Relaxed structures: Sc2Se2Te

In Sc2Se2Te, a fraction x of the Se atoms was replaced by S. Every composition used one cell of 10 atoms with 4 of these sites, and the atoms and the lattice relaxed.

Sc2Se2Te (Cm), relaxed in r2SCAN+rVV10:
{"group": "Cm", "cell": {"a": 6.797, "b": 3.925, "c": 9.926, "beta": 103.19}, "sites": [["Sc", "2a", 0.0017, 0, 0.0048], ["Sc", "2a", 0.2881, 0.5, 0.3643], ["Se", "2a", 0.1664, 0, 0.4991], ["Se", "2a", 0.3942, 0, 0.1828], ["Te", "2a", 0.1114, 0.5, 0.834]]}

Sc2Se2Te (Cm), relaxed in rVV10:
{"group": "Cm", "cell": {"a": 6.861, "b": 3.963, "c": 9.951, "beta": 103.29}, "sites": [["Sc", "2a", 0.0011, 0, 0.0031], ["Sc", "2a", 0.2887, 0.5, 0.3661], ["Se", "2a", 0.1676, 0, 0.5028], ["Se", "2a", 0.3942, 0, 0.1826], ["Te", "2a", 0.1101, 0.5, 0.8305]]}

Sc4Se3STe2 (Cm), relaxed in rVV10:
{"group": "Cm", "cell": {"a": 19.353, "b": 3.924, "c": 6.798, "beta": 96.7}, "sites": [["S", "2a", 0.0912, 0, 0.6972], ["Sc", "2a", 0.0032, 0, 0.9954], ["Sc", "2a", 0.0052, 0.5, 0.5076], ["Sc", "2a", 0.1795, 0.5, 0.8891], ["Sc", "2a", 0.1815, 0, 0.3973], ["Se", "2a", 0.0911, 0.5, 0.1973], ["Se", "2a", 0.2498, 0, 0.0819], ["Se", "2a", 0.2519, 0.5, 0.5847], ["Te", "2a", 0.4144, 0, 0.8045], ["Te", "2a", 0.4173, 0.5, 0.3066]]}

Sc2SeSTe (Cm), relaxed in rVV10:
{"group": "Cm", "cell": {"a": 19.252, "b": 3.902, "c": 6.76, "beta": 96.59}, "sites": [["S", "2a", 0.0923, 0.5, 0.1975], ["S", "2a", 0.2426, 0.5, 0.5782], ["Sc", "2a", 0.0035, 0.5, 0.4953], ["Sc", "2a", 0.0054, 0, 0.0093], ["Sc", "2a", 0.1824, 0, 0.3943], ["Sc", "2a", 0.1834, 0.5, 0.8917], ["Se", "2a", 0.0916, 0, 0.6981], ["Se", "2a", 0.2537, 0, 0.0844], ["Te", "2a", 0.4136, 0.5, 0.3061], ["Te", "2a", 0.4166, 0, 0.8069]]}

Sc4SeS3Te2 (Cm), relaxed in rVV10:
{"group": "Cm", "cell": {"a": 19.04, "b": 3.881, "c": 6.726, "beta": 96.75}, "sites": [["S", "2a", 0.2528, 0.5, 0.9166], ["S", "2a", 0.2546, 0, 0.42], ["S", "2a", 0.4069, 0, 0.802], ["Sc", "2a", 0.3131, 0, 0.1021], ["Sc", "2a", 0.3155, 0.5, 0.6086], ["Sc", "2a", 0.4947, 0.5, 0.9919], ["Sc", "2a", 0.4969, 0, 0.5047], ["Se", "2a", 0.407, 0.5, 0.3019], ["Te", "2a", 0.0851, 0.5, 0.194], ["Te", "2a", 0.0882, 0, 0.6964]]}

Sc2S2Te (Cm), relaxed in r2SCAN+rVV10:
{"group": "Cm", "cell": {"a": 6.607, "b": 3.816, "c": 9.627, "beta": 103.22}, "sites": [["S", "2a", 0.1629, 0, 0.4888], ["S", "2a", 0.3953, 0, 0.1859], ["Sc", "2a", 0.005, 0, 0.0145], ["Sc", "2a", 0.2881, 0.5, 0.3645], ["Te", "2a", 0.1105, 0.5, 0.8315]]}

Sc2S2Te (Cm), relaxed in rVV10:
{"group": "Cm", "cell": {"a": 6.651, "b": 3.842, "c": 9.639, "beta": 103.3}, "sites": [["S", "2a", 0.1638, 0, 0.4916], ["S", "2a", 0.3952, 0, 0.1858], ["Sc", "2a", 0.0048, 0, 0.0141], ["Sc", "2a", 0.2887, 0.5, 0.366], ["Te", "2a", 0.1092, 0.5, 0.8276]]}
